Relaxed structures: Ti4Nb3C3N4

The amount of P in Ti4Nb3C3N4 was varied, by putting it in place of one N atom (next to 1 Nb and 5 Ti) in cells of 28 and 14 atoms. In each cell the atoms and the lattice relaxed.

Ti4Nb3C3N4 (I4mm), relaxed in PBEsol (VASP):
{"group": "I4mm", "cell": {"a": 3.062, "c": 30.186}, "sites": [["C", "2a", 0, 0, 0.0696], ["C", "2a", 0, 0, 0.3597], ["C", "2a", 0, 0, 0.7846], ["N", "2a", 0, 0, 0.2132], ["N", "2a", 0, 0, 0.4999], ["N", "2a", 0, 0, 0.6419], ["N", "2a", 0, 0, 0.9313], ["Nb", "2a", 0, 0, 0.1402], ["Nb", "2a", 0, 0, 0.2857], ["Nb", "2a", 0, 0, 0.8585], ["Ti", "2a", 0, 0, 0.0011], ["Ti", "2a", 0, 0, 0.4308], ["Ti", "2a", 0, 0, 0.5696], ["Ti", "2a", 0, 0, 0.714]]}

P substituting for N (next to 1 Nb and 5 Ti) in Ti4Nb3C3N4 (I4mm), 12.5% P, relaxed in r2SCAN (VASP):
28
Lattice="3.1251 3.1251 0 3.1251 -3.1251 0 -1.5625 -1.5625 -15.4003" pbc="T T T"
N 1.563 -1.563 -13.282
Ti 0 0 -13.264
Ti 3.125 0 -13.265
P 1.563 1.563 -13.279
C 0 0 -11.019
C 3.125 0 -11.02
Nb 1.563 -1.563 -10.934
Nb 1.563 1.563 -10.869
Nb 3.125 0 -8.755
C 1.563 -1.563 -8.719
Nb 0 0 -8.744
C 1.563 1.563 -8.677
Ti 1.563 -1.563 -6.594
Ti 1.563 1.563 -6.564
N 0 0 -6.546
N 3.125 0 -6.54
N 1.563 -1.563 -4.402
N 1.563 1.563 -4.391
Nb 0 0 -4.341
Nb 3.125 0 -4.312
Ti 1.563 -1.563 -2.197
C 0 0 -2.234
C 3.125 0 -2.181
Ti 1.563 1.563 -2.201
Ti 0 0 -0.216
N 1.563 -1.563 -0.068
Ti 3.125 0 -0.122
N 1.563 1.563 -0.069

P substituting for N (next to 1 Nb and 5 Ti) in Ti4Nb3C3N4 (I4mm), 12.5% P, relaxed in PBEsol (VASP):
28
Lattice="3.1009 3.1009 0 3.1008 -3.1008 0 -1.5505 -1.5505 -15.2776" pbc="T T T"
N 1.55 -1.55 -13.173
Ti 0 0 -13.169
Ti 3.101 0 -13.17
P 1.55 1.55 -13.17
Nb 1.55 -1.55 -10.877
C 0 0 -10.932
C 3.101 0 -10.931
Nb 1.55 1.55 -10.783
C 1.55 -1.55 -8.659
Nb 0 0 -8.669
Nb 3.101 0 -8.676
C 1.55 1.55 -8.612
Ti 1.55 -1.55 -6.526
N 0 0 -6.5
N 3.101 0 -6.493
Ti 1.55 1.55 -6.501
N 1.55 -1.55 -4.356
Nb 0 0 -4.323
Nb 3.101 0 -4.296
N 1.55 1.55 -4.347
Ti 1.55 -1.55 -2.177
C 0 0 -2.215
C 3.101 0 -2.161
Ti 1.55 1.55 -2.179
Ti 0 0 -0.205
N 1.55 -1.55 -0.067
Ti 3.101 0 -0.099
N 1.55 1.55 -0.067

P substituting for N (next to 1 Nb and 5 Ti) in Ti4Nb3C3N4 (I4mm), 25% P, relaxed in r2SCAN (VASP):
14
Lattice="0 -3.1228 0 -3.1228 0 0 1.5614 -1.5614 -16.4501" pbc="T T T"
Ti 0 -3.123 -14.902
P -1.561 -1.561 -14.016
C 0 -3.123 -11.32
Nb -1.561 -1.561 -11.223
C -1.561 -1.561 -9.07
Nb 0 -3.123 -9.045
Ti -1.561 -1.561 -6.945
N 0 -3.123 -6.841
N -1.561 -1.561 -4.725
Nb 0 -3.123 -4.632
C 0 -3.123 -2.532
Ti -1.561 -1.561 -2.519
Ti 0 -3.123 -0.514
N -1.561 -1.561 -0.415

P substituting for N (next to 1 Nb and 5 Ti) in Ti4Nb3C3N4 (I4mm), 25% P, relaxed in PBEsol (VASP):
14
Lattice="0 -3.0955 0 -3.0955 0 0 1.5477 -1.5477 -16.3168" pbc="T T T"
Ti 0 -3.095 -14.777
P -1.548 -1.548 -13.866
C 0 -3.095 -11.254
Nb -1.548 -1.548 -11.139
Nb 0 -3.095 -8.97
C -1.548 -1.548 -8.998
Ti -1.548 -1.548 -6.881
N 0 -3.095 -6.794
N -1.548 -1.548 -4.687
Nb 0 -3.095 -4.611
C 0 -3.095 -2.508
Ti -1.548 -1.548 -2.501
Ti 0 -3.095 -0.497
N -1.548 -1.548 -0.416
